Tetragonal SrPdAuSn2 from first principles

The starting structure is a calculated one from the Open Quantum Materials Database.

r2SCAN: meta-GGA DFT (our DFT code), gave the structure
PBEsol: plane-wave DFT (our DFT code), relaxed for itself
PET-MAD-S 1.6: machine-learned potential, relaxed for itself

Computing times, on virtual CPUs of a shared Intel Xeon server
Method | k-points | One run
r2SCAN (our DFT code) | 7×7×3 | 56 s on 1 CPU
r2SCAN (VASP) | 7×7×3 | not given
PBEsol (our DFT code) | 7×7×3 | 55 s on 1 CPU
rMS-RPBEl (VASP) | 7×7×3 | not given
r2SCAN+SOC (our DFT code) | 7×7×3 | 2.9 min on 2 CPUs
HSE06 (our DFT code) | 7×7×3 | 62 s on 8 CPUs
HSEsol (our DFT code) | 7×7×3 | 72 s on 8 CPUs
PET-MAD-S 1.6 | n/a | under 1 s on 1 CPU
One run is the wall time to compute the 10-atom cell from scratch, at fixed geometry with those k-points, plus any analysis of its bands, orbitals and charges, which differs between methods.

The density of states is a broadened average over interpolated bands, and can be 20% or more from the value at the Fermi level itself.

The crystal is tetragonal (P4/nmm). Its primitive cell in extended XYZ format, in Å:
10
Lattice="4.6866 0 0 0 4.6866 0 0 0 10.9417" pbc="T T T"
Sr 2.343 0 2.679
Sr 0 2.343 8.263
Pd 2.343 0 6.813
Pd 0 2.343 4.129
Sn 0 0 5.471
Sn 2.343 2.343 5.471
Sn 2.343 0 9.449
Sn 0 2.343 1.493
Au 0 0 0
Au 2.343 2.343 0

At 0 K, PBEsol finds a vibration that is very soft or unstable.

Property | r2SCAN | PBEsol | PET-MAD-S 1.6
Formation energy (eV/atom) | −0.672 | −0.673 | −0.664
Volume per atom (Å³) | 24.03 | 23.45 | 24.25
Density of states at E_F (states/eV per atom) | 0.40 | 0.42 | n/a
Highest phonon at Γ (cm⁻¹) | n/a | 190 | 183

It has no band gap in r2SCAN. It has none in HSE06 or HSEsol either.